Relaxed structures: LiVNBr

Hydrostatic pressure was applied to LiVNBr. The atoms and the lattice relaxed at each pressure.

LiVNBr (P-6m2), at 2 GPa, spin-polarized, relaxed in PBE+D3(BJ) (VASP):
{"group": "P-6m2", "cell": {"a": 3.002, "c": 12.35}, "sites": [["Br", "2i", "2/3", "1/3", 0.3528], ["Li", "2g", 0, 0, 0.1698], ["N", "2h", "1/3", "2/3", 0.0952], ["V", "1d", "1/3", "2/3", 0.5], ["V", "1e", "2/3", "1/3", 0]]}

LiVNBr (P-6m2), at 4 GPa, spin-polarized, relaxed in PBE+D3(BJ) (VASP):
{"group": "P-6m2", "cell": {"a": 2.988, "c": 12.177}, "sites": [["Br", "2i", "2/3", "1/3", 0.351], ["Li", "2g", 0, 0, 0.1715], ["N", "2h", "1/3", "2/3", 0.0964], ["V", "1d", "1/3", "2/3", 0.5], ["V", "1e", "2/3", "1/3", 0]]}

LiVNBr (P-6m2), at 6 GPa, spin-polarized, relaxed in PBE+D3(BJ) (VASP):
{"group": "P-6m2", "cell": {"a": 2.975, "c": 12.035}, "sites": [["Br", "2i", "2/3", "1/3", 0.3495], ["Li", "2g", 0, 0, 0.1728], ["N", "2h", "1/3", "2/3", 0.0974], ["V", "1d", "1/3", "2/3", 0.5], ["V", "1e", "2/3", "1/3", 0]]}
